Relaxed structures: BiSb3Te6

A uniaxial stress strained BiSb3Te6 along [1-100]. Positive strain is tensile. The atoms and the rest of the lattice relaxed, so that the only stress is the imposed one.

BiSb3Te6 (R3m), -3.6% uniaxial strain along [1-100], relaxed in PBE+D3(BJ) (VASP):
{"group": "Cm", "cell": {"a": 7.18, "b": 4.35, "c": 20.443, "beta": 98.2}, "sites": [["Bi", "2a", 0.1998, 0, 0.5987], ["Sb", "2a", 0.1996, 0.5, 0.0983], ["Sb", "2a", 0.2994, 0.5, 0.3983], ["Sb", "2a", 0.3012, 0, 0.904], ["Te", "2a", 0.0004, 0, 0.0012], ["Te", "2a", 0.1037, 0, 0.3133], ["Te", "2a", 0.1053, 0.5, 0.8188], ["Te", "2a", 0.3954, 0, 0.1836], ["Te", "2a", 0.3967, 0.5, 0.6882], ["Te", "2a", 0.4986, 0, 0.4955]]}

BiSb3Te6 (R3m), -3.6% uniaxial strain along [1-100], other dimensions held, relaxed in PBE+D3(BJ) (VASP):
{"group": "Cm", "cell": {"a": 7.18, "b": 4.3, "c": 20.124, "beta": 96.83}, "sites": [["Bi", "2a", 0.1978, 0, 0.5994], ["Sb", "2a", 0.1975, 0.5, 0.0989], ["Sb", "2a", 0.3014, 0.5, 0.3977], ["Sb", "2a", 0.3037, 0, 0.9034], ["Te", "2a", 0.0005, 0, 0.0012], ["Te", "2a", 0.1084, 0, 0.3115], ["Te", "2a", 0.1106, 0.5, 0.8171], ["Te", "2a", 0.3905, 0, 0.1853], ["Te", "2a", 0.3915, 0.5, 0.6902], ["Te", "2a", 0.4981, 0, 0.4954]]}
